Relaxed structures: WMoS3Se

Biaxial strain was applied to WMoS3Se in the (0001) plane. Positive strain is tensile. The atoms and the rest of the lattice relaxed, so that the only stress is the imposed one.

WMoS3Se (P3m1), relaxed in r2SCAN+D3(BJ)-ATM (our DFT code):
{"group": "P3m1", "cell": {"a": 3.203, "c": 12.69}, "sites": [["Mo", "1c", "2/3", "1/3", 0.2426], ["S", "1a", 0, 0, 0.1219], ["S", "1c", "2/3", "1/3", 0.6308], ["S", "1c", "2/3", "1/3", 0.8751], ["Se", "1a", 0, 0, 0.3768], ["W", "1a", 0, 0, 0.7529]]}

WMoS3Se (P3m1), relaxed in optB88-vdW (CP2K):
{"group": "P3m1", "cell": {"a": 3.227, "c": 12.65}, "sites": [["Mo", "1c", "2/3", "1/3", 0.2411], ["S", "1a", 0, 0, 0.1189], ["S", "1c", "2/3", "1/3", 0.6305], ["S", "1c", "2/3", "1/3", 0.8775], ["Se", "1a", 0, 0, 0.3781], ["W", "1a", 0, 0, 0.754]]}

WMoS3Se (P3m1), -1% biaxial strain in the (0001) plane, relaxed in PBE+D3(BJ) (our DFT code):
{"group": "P3m1", "cell": {"a": 3.149, "c": 12.326}, "sites": [["Mo", "1c", "2/3", "1/3", 0.2425], ["S", "1a", 0, 0, 0.1165], ["S", "1c", "2/3", "1/3", 0.6247], ["S", "1c", "2/3", "1/3", 0.8806], ["Se", "1a", 0, 0, 0.3831], ["W", "1a", 0, 0, 0.7526]]}

WMoS3Se (P3m1), -1% biaxial strain in the (0001) plane, relaxed in rev-vdW-DF2 (VASP):
{"group": "P3m1", "cell": {"a": 3.168, "c": 12.596}, "sites": [["Mo", "1c", "2/3", "1/3", 0.2424], ["S", "1a", 0, 0, 0.1189], ["S", "1c", "2/3", "1/3", 0.6275], ["S", "1c", "2/3", "1/3", 0.8782], ["Se", "1a", 0, 0, 0.3803], ["W", "1a", 0, 0, 0.7528]]}

WMoS3Se (P3m1), -1% biaxial strain in the (0001) plane, relaxed in optB88-vdW (CP2K):
{"group": "P3m1", "cell": {"a": 3.194, "c": 12.71}, "sites": [["Mo", "1c", "2/3", "1/3", 0.241], ["S", "1a", 0, 0, 0.1185], ["S", "1c", "2/3", "1/3", 0.6303], ["S", "1c", "2/3", "1/3", 0.8779], ["Se", "1a", 0, 0, 0.3783], ["W", "1a", 0, 0, 0.754]]}

WMoS3Se (P3m1), +1% biaxial strain in the (0001) plane, relaxed in PBE+D3(BJ) (our DFT code):
{"group": "P3m1", "cell": {"a": 3.213, "c": 12.241}, "sites": [["Mo", "1c", "2/3", "1/3", 0.2425], ["S", "1a", 0, 0, 0.1175], ["S", "1c", "2/3", "1/3", 0.6256], ["S", "1c", "2/3", "1/3", 0.8796], ["Se", "1a", 0, 0, 0.3822], ["W", "1a", 0, 0, 0.7526]]}

WMoS3Se (P3m1), +1% biaxial strain in the (0001) plane, relaxed in rev-vdW-DF2 (VASP):
{"group": "P3m1", "cell": {"a": 3.232, "c": 12.489}, "sites": [["Mo", "1c", "2/3", "1/3", 0.2424], ["S", "1a", 0, 0, 0.1196], ["S", "1c", "2/3", "1/3", 0.6282], ["S", "1c", "2/3", "1/3", 0.8774], ["Se", "1a", 0, 0, 0.3796], ["W", "1a", 0, 0, 0.7528]]}

WMoS3Se (P3m1), +1% biaxial strain in the (0001) plane, relaxed in optB88-vdW (CP2K):
{"group": "P3m1", "cell": {"a": 3.259, "c": 12.597}, "sites": [["Mo", "1c", "2/3", "1/3", 0.2411], ["S", "1a", 0, 0, 0.1192], ["S", "1c", "2/3", "1/3", 0.6308], ["S", "1c", "2/3", "1/3", 0.8773], ["Se", "1a", 0, 0, 0.3777], ["W", "1a", 0, 0, 0.754]]}

WMoS3Se (P3m1), +2% biaxial strain in the (0001) plane, relaxed in PBE+D3(BJ) (our DFT code):
{"group": "P3m1", "cell": {"a": 3.245, "c": 12.2}, "sites": [["Mo", "1c", "2/3", "1/3", 0.2426], ["S", "1a", 0, 0, 0.118], ["S", "1c", "2/3", "1/3", 0.6261], ["S", "1c", "2/3", "1/3", 0.8791], ["Se", "1a", 0, 0, 0.3817], ["W", "1a", 0, 0, 0.7525]]}

WMoS3Se (P3m1), +2% biaxial strain in the (0001) plane, relaxed in rev-vdW-DF2 (VASP):
{"group": "P3m1", "cell": {"a": 3.264, "c": 12.438}, "sites": [["Mo", "1c", "2/3", "1/3", 0.2424], ["S", "1a", 0, 0, 0.12], ["S", "1c", "2/3", "1/3", 0.6285], ["S", "1c", "2/3", "1/3", 0.8771], ["Se", "1a", 0, 0, 0.3793], ["W", "1a", 0, 0, 0.7527]]}

WMoS3Se (P3m1), +2% biaxial strain in the (0001) plane, relaxed in r2SCAN+D3(BJ)-ATM (our DFT code):
{"group": "P3m1", "cell": {"a": 3.267, "c": 12.588}, "sites": [["Mo", "1c", "2/3", "1/3", 0.2426], ["S", "1a", 0, 0, 0.1226], ["S", "1c", "2/3", "1/3", 0.6314], ["S", "1c", "2/3", "1/3", 0.8744], ["Se", "1a", 0, 0, 0.3761], ["W", "1a", 0, 0, 0.7529]]}

WMoS3Se (P3m1), +2% biaxial strain in the (0001) plane, relaxed in optB88-vdW (CP2K):
{"group": "P3m1", "cell": {"a": 3.291, "c": 12.542}, "sites": [["Mo", "1c", "2/3", "1/3", 0.2411], ["S", "1a", 0, 0, 0.1195], ["S", "1c", "2/3", "1/3", 0.631], ["S", "1c", "2/3", "1/3", 0.877], ["Se", "1a", 0, 0, 0.3775], ["W", "1a", 0, 0, 0.7539]]}

WMoS3Se (P3m1), +2% biaxial strain in the (0001) plane, other dimensions held, relaxed in PBE+D3(BJ) (our DFT code):
{"group": "P3m1", "cell": {"a": 3.245, "c": 12.282}, "sites": [["Mo", "1c", "2/3", "1/3", 0.2426], ["S", "1a", 0, 0, 0.1188], ["S", "1c", "2/3", "1/3", 0.6268], ["S", "1c", "2/3", "1/3", 0.8783], ["Se", "1a", 0, 0, 0.3809], ["W", "1a", 0, 0, 0.7525]]}

WMoS3Se (P3m1), +2% biaxial strain in the (0001) plane, other dimensions held, relaxed in rev-vdW-DF2 (VASP):
{"group": "P3m1", "cell": {"a": 3.264, "c": 12.542}, "sites": [["Mo", "1c", "2/3", "1/3", 0.2424], ["S", "1a", 0, 0, 0.1209], ["S", "1c", "2/3", "1/3", 0.6295], ["S", "1c", "2/3", "1/3", 0.8761], ["Se", "1a", 0, 0, 0.3783], ["W", "1a", 0, 0, 0.7528]]}

WMoS3Se (P3m1), +2% biaxial strain in the (0001) plane, other dimensions held, relaxed in optB88-vdW (CP2K):
{"group": "P3m1", "cell": {"a": 3.291, "c": 12.653}, "sites": [["Mo", "1c", "2/3", "1/3", 0.241], ["S", "1a", 0, 0, 0.1204], ["S", "1c", "2/3", "1/3", 0.6321], ["S", "1c", "2/3", "1/3", 0.8761], ["Se", "1a", 0, 0, 0.3763], ["W", "1a", 0, 0, 0.7541]]}
